Relaxed structures: Ag2ZnO4

One point defect at a time was put into Ag2ZnO4: Zn vacancy; Ag-on-Zn antisite; Cu interstitial. The perfect cell has 28 atoms. Its lattice was held, and the atoms relaxed.

A neutral Zn vacancy in Ag2ZnO4 (I41/amd), 28-atom cell, spin-polarized, relaxed in PBEsol:
{"group": "C222", "cell": {"a": 8.186, "b": 10.881, "c": 8.186}, "sites": [["Ag", "8l", 0.1223, 0.3702, 0.1286], ["Ag", "8l", 0.1278, 0.1289, 0.3786], ["O", "8l", 0.117, 0.1366, 0.6215], ["O", "8l", 0.1212, 0.3675, 0.8835], ["O", "8l", 0.1278, 0.3826, 0.3733], ["O", "8l", 0.1396, 0.13, 0.1407], ["Zn", "2c", 0, 0.5, 0.5], ["Zn", "4k", 0.25, 0.25, 0.7547]]}

A neutral Ag-on-Zn antisite in Ag2ZnO4 (I41/amd), 28-atom cell, spin-polarized, relaxed in PBEsol:
{"group": "C222", "cell": {"a": 8.186, "b": 10.881, "c": 8.186}, "sites": [["Ag", "2a", 0, 0, 0], ["Ag", "8l", 0.1197, 0.3721, 0.1298], ["Ag", "8l", 0.1291, 0.1282, 0.3811], ["O", "8l", 0.1163, 0.1358, 0.6242], ["O", "8l", 0.1234, 0.3662, 0.8845], ["O", "8l", 0.1262, 0.3821, 0.3745], ["O", "8l", 0.1398, 0.1241, 0.1407], ["Zn", "2c", 0, 0.5, 0.5], ["Zn", "4k", 0.25, 0.25, 0.7528]]}

A neutral Cu interstitial in Ag2ZnO4 (I41/amd), 28-atom cell, spin-polarized, relaxed in PBEsol:
29
Lattice="2.8943 2.8943 -5.4403 2.8943 2.8943 5.4403 5.7887 -5.7887 0" pbc="T T T"
Ag 5.704 1.475 -4.108
O 4.315 0.04 -3.993
O 6.953 0.028 -3.461
Zn 8.773 0.057 -2.353
Ag 7.175 -2.9 -1.635
O 2.851 1.51 -1.547
O 5.644 -1.571 -1.44
O 8.653 -1.57 -1.438
Ag 4.318 2.861 -1.42
O 5.744 4.263 -1.392
O 5.784 1.533 -1.327
Zn 5.703 -0.034 -0.198
Ag 5.548 -3.266 0.534
O 7.259 -0.015 0.998
O 1.486 0.051 0.998
O 10.012 0.064 1.041
O 4.237 -0.024 1.089
Ag 8.67 -1.425 1.261
Ag 2.899 1.456 1.292
Ag 8.569 1.475 1.322
O 4.255 2.912 1.468
O 7.35 -2.885 1.702
Zn 5.744 2.879 2.704
Cu 7.17 0.066 3.803
O 8.522 -1.315 3.937
O 5.829 1.351 3.877
O 5.861 -1.214 3.984
Ag 4.336 0.036 4.019
Zn 2.853 2.845 5.241
